Relaxed structures: MgHg3Se3Te

In MgHg3Se3Te, every Mg atom was replaced by Be or Cd. Each began in the structure of MgHg3Se3Te, and the atoms and the lattice relaxed within its symmetry.

MgHg3Se3Te (Amm2), relaxed in r2SCAN (VASP):
{"group": "Amm2", "cell": {"a": 4.417, "b": 8.815, "c": 12.441}, "sites": [["Hg", "2b", 0.5, 0, 0.5118], ["Hg", "4d", 0, 0.2408, 0.7461], ["Mg", "2b", 0.5, 0, 0.9958], ["Se", "2a", 0, 0, 0.881], ["Se", "4e", 0.5, 0.2407, 0.1217], ["Te", "2a", 0, 0, 0.3756]]}

MgHg3Se3Te (Amm2), relaxed in revTPSS (VASP):
{"group": "Amm2", "cell": {"a": 4.431, "b": 8.835, "c": 12.47}, "sites": [["Hg", "2b", 0.5, 0, 0.511], ["Hg", "4d", 0, 0.2414, 0.7463], ["Mg", "2b", 0.5, 0, 0.996], ["Se", "2a", 0, 0, 0.8806], ["Se", "4e", 0.5, 0.2415, 0.1221], ["Te", "2a", 0, 0, 0.3756]]}

MgHg3Se3Te (Amm2), relaxed in LDA (SIESTA):
{"group": "Amm2", "cell": {"a": 4.391, "b": 8.732, "c": 12.312}, "sites": [["Hg", "2b", 0.5, 0, 0.5126], ["Hg", "4d", 0, 0.2398, 0.7454], ["Mg", "2b", 0.5, 0, 0.9951], ["Se", "2a", 0, 0, 0.8797], ["Se", "4e", 0.5, 0.2411, 0.123], ["Te", "2a", 0, 0, 0.3757]]}

BeHg3Se3Te (Amm2), unstable to distortion according to a learned potential, relaxed in PBEsol (VASP):
{"group": "Amm2", "cell": {"a": 4.219, "b": 8.473, "c": 12.082}, "sites": [["Be", "2b", 0.5, 0, 0.9986], ["Hg", "2b", 0.5, 0, 0.5169], ["Hg", "4d", 0, 0.2358, 0.7458], ["Se", "2a", 0, 0, 0.8959], ["Se", "4e", 0.5, 0.219, 0.111], ["Te", "2a", 0, 0, 0.3749]]}

BeHg3Se3Te (Amm2), unstable to distortion according to a learned potential, relaxed in r2SCAN-L (VASP):
{"group": "Amm2", "cell": {"a": 4.252, "b": 8.597, "c": 12.284}, "sites": [["Be", "2b", 0.5, 0, 0.9996], ["Hg", "2b", 0.5, 0, 0.5183], ["Hg", "4d", 0, 0.2347, 0.7462], ["Se", "2a", 0, 0, 0.8972], ["Se", "4e", 0.5, 0.2163, 0.1091], ["Te", "2a", 0, 0, 0.3743]]}

BeHg3Se3Te (Amm2), unstable to distortion according to a learned potential, relaxed in HSE06 (VASP):
{"group": "Amm2", "cell": {"a": 4.3, "b": 8.504, "c": 12.043}, "sites": [["Be", "2b", 0.5, 0, 0.0016], ["Hg", "2b", 0.5, 0, 0.5133], ["Hg", "4d", 0, 0.2375, 0.7457], ["Se", "2a", 0, 0, 0.8946], ["Se", "4e", 0.5, 0.2197, 0.1116], ["Te", "2a", 0, 0, 0.376]]}

CdHg3Se3Te (Amm2), relaxed in PBEsol (VASP):
{"group": "Amm2", "cell": {"a": 4.406, "b": 8.811, "c": 12.449}, "sites": [["Cd", "2b", 0.5, 0, 0.9978], ["Hg", "2b", 0.5, 0, 0.51], ["Hg", "4d", 0, 0.2418, 0.7463], ["Se", "2a", 0, 0, 0.8761], ["Se", "4e", 0.5, 0.2466, 0.1243], ["Te", "2a", 0, 0, 0.3749]]}

CdHg3Se3Te (Amm2), relaxed in revTPSS (VASP):
{"group": "Amm2", "cell": {"a": 4.453, "b": 8.903, "c": 12.576}, "sites": [["Cd", "2b", 0.5, 0, 0.9976], ["Hg", "2b", 0.5, 0, 0.5099], ["Hg", "4d", 0, 0.2426, 0.7466], ["Se", "2a", 0, 0, 0.876], ["Se", "4e", 0.5, 0.2464, 0.1242], ["Te", "2a", 0, 0, 0.3752]]}

CdHg3Se3Te (Amm2), relaxed in r2SCAN-L (VASP):
{"group": "Amm2", "cell": {"a": 4.471, "b": 8.939, "c": 12.649}, "sites": [["Cd", "2b", 0.5, 0, 0.9957], ["Hg", "2b", 0.5, 0, 0.5125], ["Hg", "4d", 0, 0.2432, 0.7462], ["Se", "2a", 0, 0, 0.8757], ["Se", "4e", 0.5, 0.2437, 0.1236], ["Te", "2a", 0, 0, 0.3764]]}

CdHg3Se3Te (Amm2), relaxed in HSE06 (VASP):
{"group": "Amm2", "cell": {"a": 4.467, "b": 8.843, "c": 12.48}, "sites": [["Cd", "2b", 0.5, 0, 0.9966], ["Hg", "2b", 0.5, 0, 0.5099], ["Hg", "4d", 0, 0.244, 0.7464], ["Se", "2a", 0, 0, 0.8748], ["Se", "4e", 0.5, 0.2463, 0.1248], ["Te", "2a", 0, 0, 0.3765]]}

CdHg3Se3Te (Amm2), relaxed in LDA (SIESTA):
{"group": "Amm2", "cell": {"a": 4.395, "b": 8.781, "c": 12.409}, "sites": [["Cd", "2b", 0.5, 0, 0.9975], ["Hg", "2b", 0.5, 0, 0.5109], ["Hg", "4d", 0, 0.2407, 0.7457], ["Se", "2a", 0, 0, 0.8767], ["Se", "4e", 0.5, 0.2455, 0.1244], ["Te", "2a", 0, 0, 0.3747]]}

CdHg3Se3Te (Amm2), held on the lattice of MgHg3Se3Te, relaxed in r2SCAN (VASP):
{"group": "Amm2", "cell": {"a": 4.417, "b": 8.815, "c": 12.441}, "sites": [["Cd", "2b", 0.5, 0, 0.9972], ["Hg", "2b", 0.5, 0, 0.5105], ["Hg", "4d", 0, 0.242, 0.7461], ["Se", "2a", 0, 0, 0.8761], ["Se", "4e", 0.5, 0.2458, 0.1243], ["Te", "2a", 0, 0, 0.3753]]}

CdHg3Se3Te (Amm2), held on the lattice of MgHg3Se3Te, relaxed in PBEsol (VASP):
{"group": "Amm2", "cell": {"a": 4.394, "b": 8.758, "c": 12.361}, "sites": [["Cd", "2b", 0.5, 0, 0.9976], ["Hg", "2b", 0.5, 0, 0.51], ["Hg", "4d", 0, 0.2416, 0.7461], ["Se", "2a", 0, 0, 0.8763], ["Se", "4e", 0.5, 0.2462, 0.1245], ["Te", "2a", 0, 0, 0.375]]}

CdHg3Se3Te (Amm2), held on the lattice of MgHg3Se3Te, relaxed in r2SCAN-L (VASP):
{"group": "Amm2", "cell": {"a": 4.435, "b": 8.859, "c": 12.518}, "sites": [["Cd", "2b", 0.5, 0, 0.9953], ["Hg", "2b", 0.5, 0, 0.5132], ["Hg", "4d", 0, 0.2433, 0.746], ["Se", "2a", 0, 0, 0.8754], ["Se", "4e", 0.5, 0.243, 0.1237], ["Te", "2a", 0, 0, 0.3767]]}

CdHg3Se3Te (Amm2), held on the lattice of MgHg3Se3Te, relaxed in HSE06 (VASP):
{"group": "Amm2", "cell": {"a": 4.428, "b": 8.796, "c": 12.39}, "sites": [["Cd", "2b", 0.5, 0, 0.9969], ["Hg", "2b", 0.5, 0, 0.5097], ["Hg", "4d", 0, 0.2436, 0.7464], ["Se", "2a", 0, 0, 0.875], ["Se", "4e", 0.5, 0.2461, 0.1247], ["Te", "2a", 0, 0, 0.3762]]}
